Sc4Ge3 (I-43d)

The starting structure is a calculated one from the Open Quantum Materials Database.

We optimised the atoms and lattice with plane-wave r2SCAN in our DFT code, keeping the symmetry. For comparison we relaxed it with PBEsol (our DFT code), the machine-learned potential PET-OMAD-S and the hybrid HSE06 (our DFT code).

Computing times, on virtual CPUs of a shared AMD EPYC server
Method | k-points | One run
r2SCAN (our DFT code) | 6×6×6 | 73 s on 1 CPU
r2SCAN (VASP) | 6×6×6 | not given
PBEsol (our DFT code) | 6×6×6 | 33 s on 1 CPU
SCAN+rVV10 (VASP) | 6×6×6 | not given
r2SCAN (our DFT code, second run) | 6×6×6 | 62 s on 1 CPU
HSE06 (our DFT code) | 6×6×6 | 2.1 min on 12 CPUs
HISS (our DFT code) | 6×6×6 | 94 s on 12 CPUs
PET-OMAD-S | n/a | under 1 s on 1 CPU
One run is the wall time to compute the 14-atom cell from scratch, at fixed geometry with those k-points, plus any analysis of its bands, orbitals and charges, which differs between methods.

HSE06 tends to make a metal's bands too wide and its moments too large, so a GGA is often nearer to measurement. The density of states is a broadened average over interpolated bands, and can be 20% or more from the value at the Fermi level itself. The k-mesh alone can make changes of about 3% in the density of states, so its trend here is hardly resolved.

The crystal is cubic (I-43d). Its primitive cell in POSCAR format:
Sc4Ge3
1.0
-4.1282 4.1282 4.1282
4.1282 -4.1282 4.1282
4.1282 4.1282 -4.1282
Sc Ge
8 6
Direct
0.1362 0.5 0
0 0.6362 0.5
0.3638 0.3638 0.3638
0.5 0 0.6362
0 0.1362 0.5
0.6362 0.5 0
0.5 0 0.1362
0.8638 0.8638 0.8638
0.375 0.625 0.75
0.625 0.75 0.375
0.125 0.875 0.25
0.875 0.25 0.125
0.25 0.125 0.875
0.75 0.375 0.625

Property | r2SCAN | PBEsol | PET-OMAD-S | HSE06
Formation energy (eV/atom) | −0.950 | −0.895 | −0.886 | −0.950
Bulk modulus (GPa) | n/a | 89 | 81 | 88
Density of states within 0.4 eV of E_F (states/eV per atom) | 0.48 | 0.52 | n/a | 0.40
Shear modulus (GPa) | n/a | 55 | 50 | 57

At 0 K, PBEsol finds no imaginary vibration at the zone centre.